Crystal record: NbIrRh2 (P4/mmm)

NbIrRh2 was modelled from HfIrRh2 (P4/mmm) by replacing Hf by Nb.

We optimised the atoms and lattice with plane-wave r2SCAN in our DFT code, keeping the symmetry. For comparison we relaxed it with the hybrid HSE06 (our DFT code), PBEsol (our DFT code) and the hybrid HSEsol+SOC (our DFT code).

Computing times, on virtual CPUs of a shared AMD EPYC server
Method | k-points | One run
r2SCAN (our DFT code) | 9×9×9 | 28 s on 1 CPU
r2SCAN (VASP) | 9×9×9 | not given
PBEsol (our DFT code) | 9×9×9 | 23 s on 1 CPU
TM (VASP) | 9×9×9 | not given
MS2 (GPAW) | 9×9×9 | not given
HSE06 (our DFT code) | 7×7×7 | 41 s on 2 CPUs
HSEsol+SOC (our DFT code) | 7×7×7 | 2.4 min on 8 CPUs
RPA@r2SCAN (VASP) | n/a | not given
One run is the wall time to compute the 4-atom cell from scratch, at fixed geometry with those k-points, plus any analysis of its bands, orbitals and charges, which differs between methods. The RPA's time for a cell covers about twenty starts of its program, on the primitive cell and several k-meshes, which count as one run.

The Fermi velocity is from interpolated bands, which at times puts it 10 to 20% too low. HSE06 tends to make a metal's bands too wide and its moments too large, so a GGA is often nearer to measurement. HSEsol+SOC tends to make a metal's bands too wide and its moments too large, so a GGA is often nearer to measurement. HSEsol is HSE06's screened hybrid on PBEsol in place of PBE. The density of states is a broadened average over interpolated bands, and can be 20% or more from the value at the Fermi level itself.

Formation energy (eV/atom): r2SCAN gives −0.613, HSE06 gives −0.741, PBEsol gives −0.577
Volume per atom (Å³): r2SCAN gives 14.57, HSE06 gives 14.34, PBEsol gives 14.35, HSEsol+SOC gives 14.07
Bulk modulus (GPa): r2SCAN gives 295, HSE06 gives 311, PBEsol gives 303, HSEsol+SOC gives 328
Density of states at E_F (states/eV per atom): r2SCAN gives 0.45, HSE06 gives 0.31, PBEsol gives 0.48, HSEsol+SOC gives 0.30
Shear modulus (GPa): r2SCAN gives 177, HSE06 gives 194, PBEsol gives 183, HSEsol+SOC gives 204
Debye temperature from elasticity (K): r2SCAN gives 482, HSE06 gives 503, PBEsol gives 488, HSEsol+SOC gives 513
Highest phonon at Γ (cm⁻¹): HSE06 gives 230, PBEsol gives 218
Mean Fermi velocity (10⁵ m/s): r2SCAN gives 5.9, HSE06 gives 7.4, PBEsol gives 5.7, HSEsol+SOC gives 7.4

It has no band gap in r2SCAN, and the states at the Fermi level are mainly Rh d and Ir d. It has none in HSE06 or HSEsol+SOC either.

At 0 K, PBEsol finds no imaginary vibration at the zone centre. The RPA's numerical error is about 5 meV per atom in a crystal with a clear gap and 15 in one without, or at times three times that, so it doesn't resolve smaller differences. In RPA@r2SCAN (VASP), at the r2SCAN geometry, this crystal's formation energy from the elements is −0.583 eV/atom.

The crystal is tetragonal (P4/mmm). Its primitive cell in POSCAR format:
NbIrRh2
1.0
3.8673 0 0
0 3.8673 0
0 0 3.8979
Rh Nb Ir
2 1 1
Direct
0 0.5 0.5
0.5 0 0.5
0 0 0
0.5 0.5 0